Relaxed structures: MgIn2S4

In MgIn2S4, one S atom in 16 was replaced by As, Se or Br. All runs used one cell of 28 atoms, in which the atoms and the lattice relaxed.

Br substituting for S in MgIn2S4 (I41/amd), 1 in 16, relaxed in PBEsol (GPAW):
28
Lattice="5.4367 0 5.4367 5.4038 0.0287 -5.4038 0.0289 10.7459 -0.0289" pbc="T T T"
S 6.668 9.525 -4.165
S 4.112 1.357 -4.112
S 4.102 6.81 -4.102
In 4.071 9.501 -4.071
In 6.737 1.375 -4.047
Mg 2.669 2.74 -2.669
Mg 7.915 8.324 -2.478
In 4.096 6.711 -1.545
S 1.495 6.777 -1.495
S 4.024 9.315 -1.466
S 6.859 1.41 -1.423
In 6.79 4.018 -1.354
In 1.395 9.419 -1.395
S 1.265 1.295 -1.265
In 9.484 1.375 -1.301
S 4.147 4.136 -1.242
S 6.653 6.662 -1.216
S 9.601 9.525 -1.231
Mg 0.102 5.291 -0.102
Mg 5.481 10.711 -0.044
In 4.102 3.815 1.335
S 6.679 4.136 1.289
In 6.981 6.711 1.34
S 1.494 3.955 1.423
Br 4.019 6.795 1.418
S 6.903 9.315 1.412
S 3.983 1.288 1.454
S 4.014 3.955 3.943
